Relaxed structures: YSc2Pd4Zn

In YSc2Pd4Zn, one Y atom in 4 was replaced by La, Er or Lu. All runs used one cell of 32 atoms, in which the atoms and the lattice relaxed.

YSc2Pd4Zn (R-3m), relaxed in r2SCAN+SOC:
{"group": "R-3m", "cell": {"a": 4.594, "c": 23.614}, "sites": [["Pd", "6c", 0, 0, 0.1254], ["Pd", "6c", 0, 0, 0.3906], ["Sc", "6c", 0, 0, 0.2397], ["Y", "3a", 0, 0, 0], ["Zn", "3b", 0, 0, 0.5]]}

La substituting for Y in YSc2Pd4Zn (R-3m), 1 in 4, relaxed in r2SCAN:
{"group": "R-3m", "cell": {"a": 9.15, "c": 24.297}, "sites": [["La", "3a", 0, 0, 0], ["Pd", "6c", 0, 0, 0.1283], ["Pd", "6c", 0, 0, 0.3933], ["Pd", "18h", 0, 0.5, 0.1261], ["Pd", "18h", 0.0027, 0.5014, 0.3948], ["Sc", "6c", 0, 0, 0.2395], ["Sc", "18h", 0.0024, 0.5012, 0.2375], ["Y", "9e", 0, 0.5, 0], ["Zn", "3b", 0, 0, 0.5], ["Zn", "9d", 0, 0.5, 0.5]]}

La substituting for Y in YSc2Pd4Zn (R-3m), 1 in 4, relaxed in PBEsol:
{"group": "R-3m", "cell": {"a": 9.108, "c": 23.727}, "sites": [["La", "3a", 0, 0, 0], ["Pd", "6c", 0, 0, 0.1276], ["Pd", "6c", 0, 0, 0.3909], ["Pd", "18h", 0.0001, 0.5, 0.8743], ["Pd", "18h", 0.0027, 0.5013, 0.3924], ["Sc", "6c", 0, 0, 0.2407], ["Sc", "18h", 0.0024, 0.5012, 0.2389], ["Y", "9e", 0, 0.5, 0], ["Zn", "3b", 0, 0, 0.5], ["Zn", "9d", 0, 0.5, 0.5]]}

La substituting for Y in YSc2Pd4Zn (R-3m), 1 in 4, relaxed in r2SCAN+SOC:
{"group": "R-3m", "cell": {"a": 9.145, "c": 24.319}, "sites": [["La", "3a", 0, 0, 0], ["Pd", "6c", 0, 0, 0.1285], ["Pd", "6c", 0, 0, 0.3934], ["Pd", "18h", 0.0001, 0.5, 0.8737], ["Pd", "18h", 0.0026, 0.5013, 0.395], ["Sc", "6c", 0, 0, 0.2396], ["Sc", "18h", 0.0025, 0.5012, 0.2376], ["Y", "9e", 0, 0.5, 0], ["Zn", "3b", 0, 0, 0.5], ["Zn", "9d", 0, 0.5, 0.5]]}

Lu substituting for Y in YSc2Pd4Zn (R-3m), 1 in 4, relaxed in r2SCAN:
{"group": "R-3m", "cell": {"a": 9.213, "c": 23.247}, "sites": [["Lu", "3a", 0, 0, 0], ["Pd", "6c", 0, 0, 0.1242], ["Pd", "6c", 0, 0, 0.3884], ["Pd", "18h", 0.0003, 0.5002, 0.8751], ["Pd", "18h", 0.0031, 0.5015, 0.613], ["Sc", "6c", 0, 0, 0.2401], ["Sc", "18h", 0.0011, 0.5006, 0.7593], ["Y", "9e", 0, 0.5, 0], ["Zn", "3b", 0, 0, 0.5], ["Zn", "9d", 0, 0.5, 0.5]]}

Lu substituting for Y in YSc2Pd4Zn (R-3m), 1 in 4, relaxed in PBEsol:
{"group": "R-3m", "cell": {"a": 9.146, "c": 22.948}, "sites": [["Lu", "3a", 0, 0, 0], ["Pd", "6c", 0, 0, 0.1244], ["Pd", "6c", 0, 0, 0.3867], ["Pd", "18h", 0.0002, 0.5001, 0.8749], ["Pd", "18h", 0.0028, 0.5014, 0.6146], ["Sc", "6c", 0, 0, 0.2411], ["Sc", "18h", 0.0011, 0.5005, 0.7584], ["Y", "9e", 0, 0.5, 0], ["Zn", "3b", 0, 0, 0.5], ["Zn", "9d", 0, 0.5, 0.5]]}

Lu substituting for Y in YSc2Pd4Zn (R-3m), 1 in 4, relaxed in r2SCAN+SOC:
{"group": "R-3m", "cell": {"a": 9.213, "c": 23.228}, "sites": [["Lu", "3a", 0, 0, 0], ["Pd", "6c", 0, 0, 0.1242], ["Pd", "6c", 0, 0, 0.3885], ["Pd", "18h", 0.0003, 0.5002, 0.875], ["Pd", "18h", 0.0033, 0.5016, 0.613], ["Sc", "6c", 0, 0, 0.2402], ["Sc", "18h", 0.0012, 0.5006, 0.7592], ["Y", "9e", 0, 0.5, 0], ["Zn", "3b", 0, 0, 0.5], ["Zn", "9d", 0, 0.5, 0.5]]}
